Relaxed structures: Sc2CuInO5

Hydrostatic pressure was applied to Sc2CuInO5. The atoms and the lattice relaxed at each pressure.

Sc2CuInO5 (P3m1), unstable to distortion according to a learned potential, relaxed in r2SCAN (VASP):
{"group": "P3m1", "cell": {"a": 3.259, "c": 12.209}, "sites": [["Cu", "1b", "1/3", "2/3", 0.8637], ["In", "1c", "2/3", "1/3", 0.0965], ["O", "1a", 0, 0, 0.0187], ["O", "1b", "1/3", "2/3", 0.2139], ["O", "1b", "1/3", "2/3", 0.6147], ["O", "1c", "2/3", "1/3", 0.3879], ["O", "1c", "2/3", "1/3", 0.79], ["Sc", "1a", 0, 0, 0.3351], ["Sc", "1a", 0, 0, 0.6795]]}

Sc2CuInO5 (P3m1), unstable to distortion according to a learned potential, relaxed in PBEsol (GPAW):
{"group": "P3m1", "cell": {"a": 3.237, "c": 12.198}, "sites": [["Cu", "1b", "1/3", "2/3", 0.8659], ["In", "1c", "2/3", "1/3", 0.095], ["O", "1a", 0, 0, 0.0146], ["O", "1b", "1/3", "2/3", 0.2129], ["O", "1b", "1/3", "2/3", 0.6185], ["O", "1c", "2/3", "1/3", 0.3857], ["O", "1c", "2/3", "1/3", 0.7925], ["Sc", "1a", 0, 0, 0.3321], ["Sc", "1a", 0, 0, 0.6828]]}

Sc2CuInO5 (P3m1), unstable to distortion according to a learned potential, relaxed in MS1 (VASP):
{"group": "P3m1", "cell": {"a": 3.275, "c": 12.511}, "sites": [["Cu", "1b", "1/3", "2/3", 0.8614], ["In", "1c", "2/3", "1/3", 0.0965], ["O", "1a", 0, 0, 0.0212], ["O", "1b", "1/3", "2/3", 0.2126], ["O", "1b", "1/3", "2/3", 0.6204], ["O", "1c", "2/3", "1/3", 0.383], ["O", "1c", "2/3", "1/3", 0.7923], ["Sc", "1a", 0, 0, 0.3294], ["Sc", "1a", 0, 0, 0.6832]]}

Sc2CuInO5 (P3m1), at 3 GPa, relaxed in r2SCAN (VASP):
{"group": "P3m1", "cell": {"a": 3.244, "c": 11.762}, "sites": [["Cu", "1b", "1/3", "2/3", 0.865], ["In", "1c", "2/3", "1/3", 0.097], ["O", "1a", 0, 0, 0.0144], ["O", "1b", "1/3", "2/3", 0.2165], ["O", "1b", "1/3", "2/3", 0.6059], ["O", "1c", "2/3", "1/3", 0.3958], ["O", "1c", "2/3", "1/3", 0.7873], ["Sc", "1a", 0, 0, 0.343], ["Sc", "1a", 0, 0, 0.675]]}

Sc2CuInO5 (P3m1), at 3 GPa, relaxed in PBEsol (GPAW):
{"group": "P3m1", "cell": {"a": 3.221, "c": 11.689}, "sites": [["Cu", "1b", "1/3", "2/3", 0.8659], ["In", "1c", "2/3", "1/3", 0.0965], ["O", "1a", 0, 0, 0.0108], ["O", "1b", "1/3", "2/3", 0.2171], ["O", "1b", "1/3", "2/3", 0.6071], ["O", "1c", "2/3", "1/3", 0.3961], ["O", "1c", "2/3", "1/3", 0.7881], ["Sc", "1a", 0, 0, 0.3422], ["Sc", "1a", 0, 0, 0.6761]]}

Sc2CuInO5 (P3m1), at 3 GPa, relaxed in MS1 (VASP):
{"group": "P3m1", "cell": {"a": 3.258, "c": 11.925}, "sites": [["Cu", "1b", "1/3", "2/3", 0.8625], ["In", "1c", "2/3", "1/3", 0.0967], ["O", "1a", 0, 0, 0.0155], ["O", "1b", "1/3", "2/3", 0.2162], ["O", "1b", "1/3", "2/3", 0.6094], ["O", "1c", "2/3", "1/3", 0.394], ["O", "1c", "2/3", "1/3", 0.789], ["Sc", "1a", 0, 0, 0.3394], ["Sc", "1a", 0, 0, 0.6772]]}

Sc2CuInO5 (P3m1), at 6 GPa, relaxed in r2SCAN (VASP):
{"group": "P3m1", "cell": {"a": 3.231, "c": 11.496}, "sites": [["Cu", "1b", "1/3", "2/3", 0.8662], ["In", "1c", "2/3", "1/3", 0.0973], ["O", "1a", 0, 0, 0.0116], ["O", "1b", "1/3", "2/3", 0.2176], ["O", "1b", "1/3", "2/3", 0.6012], ["O", "1c", "2/3", "1/3", 0.3996], ["O", "1c", "2/3", "1/3", 0.7861], ["Sc", "1a", 0, 0, 0.3472], ["Sc", "1a", 0, 0, 0.6732]]}

Sc2CuInO5 (P3m1), at 6 GPa, relaxed in PBEsol (GPAW):
{"group": "P3m1", "cell": {"a": 3.209, "c": 11.417}, "sites": [["Cu", "1b", "1/3", "2/3", 0.8667], ["In", "1c", "2/3", "1/3", 0.0971], ["O", "1a", 0, 0, 0.0083], ["O", "1b", "1/3", "2/3", 0.2186], ["O", "1b", "1/3", "2/3", 0.6019], ["O", "1c", "2/3", "1/3", 0.4004], ["O", "1c", "2/3", "1/3", 0.7865], ["Sc", "1a", 0, 0, 0.3468], ["Sc", "1a", 0, 0, 0.6737]]}

Sc2CuInO5 (P3m1), at 6 GPa, relaxed in MS1 (VASP):
{"group": "P3m1", "cell": {"a": 3.245, "c": 11.6}, "sites": [["Cu", "1b", "1/3", "2/3", 0.8636], ["In", "1c", "2/3", "1/3", 0.0971], ["O", "1a", 0, 0, 0.0123], ["O", "1b", "1/3", "2/3", 0.218], ["O", "1b", "1/3", "2/3", 0.6034], ["O", "1c", "2/3", "1/3", 0.3993], ["O", "1c", "2/3", "1/3", 0.7873], ["Sc", "1a", 0, 0, 0.3448], ["Sc", "1a", 0, 0, 0.6743]]}

Sc2CuInO5 (P3m1), at 9 GPa, relaxed in r2SCAN (VASP):
{"group": "P3m1", "cell": {"a": 3.22, "c": 11.289}, "sites": [["Cu", "1b", "1/3", "2/3", 0.8671], ["In", "1c", "2/3", "1/3", 0.0974], ["O", "1a", 0, 0, 0.0095], ["O", "1b", "1/3", "2/3", 0.2182], ["O", "1b", "1/3", "2/3", 0.5979], ["O", "1c", "2/3", "1/3", 0.402], ["O", "1c", "2/3", "1/3", 0.7856], ["Sc", "1a", 0, 0, 0.3501], ["Sc", "1a", 0, 0, 0.6722]]}

Sc2CuInO5 (P3m1), at 9 GPa, relaxed in PBEsol (GPAW):
{"group": "P3m1", "cell": {"a": 3.198, "c": 11.215}, "sites": [["Cu", "1b", "1/3", "2/3", 0.8674], ["In", "1c", "2/3", "1/3", 0.0975], ["O", "1a", 0, 0, 0.0064], ["O", "1b", "1/3", "2/3", 0.2195], ["O", "1b", "1/3", "2/3", 0.5983], ["O", "1c", "2/3", "1/3", 0.4029], ["O", "1c", "2/3", "1/3", 0.7855], ["Sc", "1a", 0, 0, 0.3499], ["Sc", "1a", 0, 0, 0.6725]]}

Sc2CuInO5 (P3m1), at 9 GPa, relaxed in MS1 (VASP):
{"group": "P3m1", "cell": {"a": 3.232, "c": 11.37}, "sites": [["Cu", "1b", "1/3", "2/3", 0.8668], ["In", "1c", "2/3", "1/3", 0.0968], ["O", "1a", 0, 0, 0.0091], ["O", "1b", "1/3", "2/3", 0.2181], ["O", "1b", "1/3", "2/3", 0.5999], ["O", "1c", "2/3", "1/3", 0.4016], ["O", "1c", "2/3", "1/3", 0.7869], ["Sc", "1a", 0, 0, 0.3475], ["Sc", "1a", 0, 0, 0.6733]]}
